Relaxed structures: Zn4SeS3F4

In Zn4SeS3F4, every F atom was replaced by Cl or Br. Each began in the structure of Zn4SeS3F4, and the atoms and the lattice relaxed within its symmetry.

Zn4SeS3F4 (P1), relaxed in r2SCAN+D3(BJ):
12
Lattice="2.7384 -2.1691 -4.7079 -3.7174 -4.9171 -0.1207 -3.7567 2.7035 -4.4011" pbc="T T T"
S -3.136 -0.589 -7.543
Zn -1.2 0.652 -7.378
Zn -2.262 -2.335 -6.33
Se -2.985 -4.627 -6.112
F -1.914 -1.581 -4.601
F -6.994 -1.737 -4.545
S -4.427 -3.329 -3.044
Zn -2.52 -2.066 -2.847
F -1.799 -5.222 -2.575
F -3.179 -0.342 -2.261
Zn 0.111 -0.211 -1.777
S -0.585 -2.395 -1.649

Zn4SeS3Cl4 (P1), relaxed in PBEsol:
12
Lattice="1.979 -2.2562 -4.9278 -3.713 -5.3974 -0.5263 -4.2549 2.9617 -5.4334" pbc="T T T"
Zn -2.126 0.807 -8.394
S -4.071 -0.45 -8.153
Zn -3.326 -2.389 -7.156
Se -4.331 -4.605 -7.032
Cl -6.717 -2.616 -6.014
Cl -1.761 -2.472 -5.45
Cl -2.466 -5.519 -4.062
Cl -3.752 -0.184 -3.969
Zn -2.829 -2.217 -3.406
S -4.729 -3.527 -3.208
Zn -0.293 -0.114 -1.79
S -1.25 -2.229 -1.725

Zn4SeS3Br4 (P1), relaxed in PBEsol:
12
Lattice="2.4052 -1.8888 -5.218 -3.9195 -5.2516 -0.0698 -4.1296 3.0899 -5.6244" pbc="T T T"
Zn -1.577 1.082 -9.118
S -3.406 -0.385 -8.95
Se -3.987 -4.126 -7.285
Zn -2.996 -1.865 -7.21
Br -0.691 -2.407 -6.554
Br -6.582 -2.393 -6.057
Br -3.406 -0.647 -5.097
Br -2.394 -5.148 -4.207
S -4.795 -3.412 -3.165
Zn -2.878 -2.145 -3.248
S -0.769 -2.349 -2.344
Zn -0.103 -0.138 -2.234

Zn4SeS3Br4 (P1), relaxed in r2SCAN+D3(BJ):
12
Lattice="2.4358 -1.8967 -5.2227 -3.9006 -5.2232 -0.0566 -4.149 3.1167 -5.6201" pbc="T T T"
Zn -1.571 1.11 -9.148
S -3.397 -0.372 -8.936
Se -3.965 -4.094 -7.295
Zn -2.959 -1.832 -7.178
Br -0.664 -2.424 -6.517
Br -6.578 -2.277 -6.063
Br -3.345 -0.601 -5.064
Br -2.395 -5.138 -4.221
S -4.809 -3.378 -3.153
Zn -2.866 -2.141 -3.229
S -0.743 -2.367 -2.345
Zn -0.118 -0.137 -2.245
